Computed properties of Hf3ZrC2S2 (P-6m2)

Hf3ZrC2S2 was built from Hf3ZrC2S2 (P3m1) by rearranging the Zr and Hf atoms into a pattern of space group P-6m2.

How was it computed?
The geometry is from r2SCAN (VASP, 520 eV cutoff) under symmetry constraints. Values from PBEsol (VASP) and the machine-learned potential PET-OMat-S follow a separate relaxation.

Computing times, on virtual CPUs of a shared Intel Xeon server
Method | k-points | One run
r2SCAN (VASP) | 11×11×2 | not given
r2SCAN (GPAW) | 11×11×2 | 7.8 min on 8 CPUs
PBEsol (VASP) | 11×11×2 | not given
r2SCAN-L (VASP) | 11×11×2 | not given
PET-OMat-S | n/a | under 1 s on 1 CPU
One run is the wall time to compute the 16-atom cell from scratch, at fixed geometry with those k-points, plus any analysis of its bands, orbitals and charges, which differs between methods.

The formation energy's elemental references include diamond-cubic C and the S8 molecule. The density of states is a broadened average over interpolated bands, and can be 20% or more from the value at the Fermi level itself. The k-mesh alone can make changes of about 3% in the density of states, so its trend here is hardly resolved.

Where are the atoms?
data_Hf3ZrC2S2
_symmetry_space_group_name_H-M 'P-6m2'
_symmetry_Int_Tables_number 187
_cell_length_a 3.386
_cell_length_b 3.386
_cell_length_c 24.1
_cell_angle_alpha 90
_cell_angle_beta 90
_cell_angle_gamma 120
loop_
_atom_site_label
_atom_site_fract_x
_atom_site_fract_y
_atom_site_fract_z
C1 0.3333 0.6667 0.1241
C2 0.3333 0.6667 0.3772
S1 0.6667 0.3333 0.2476
S2 0 0 0
S3 0 0 0.5
Zr1 0 0 0.3246
Hf1 0 0 0.1739
Hf2 0.6667 0.3333 0.0747
Hf3 0.6667 0.3333 0.4251

What is known of its stability?
At 0 K, PET-OMat-S finds no imaginary vibration in a supercell of 64 atoms.

What does the calculation predict?
Method | Formation energy (eV/atom) | Volume per atom (Å³) | Bulk modulus (GPa) | Density of states within 0.4 eV of E_F (states/eV per atom)
r2SCAN | −1.560 | 14.96 | n/a | 0.20
PBEsol | −1.474 | 14.59 | n/a | 0.20
PET-OMat-S | −1.376 | 15.11 | 162 | n/a

It has no band gap in r2SCAN, and the states at the Fermi level are mainly Hf d and Zr d.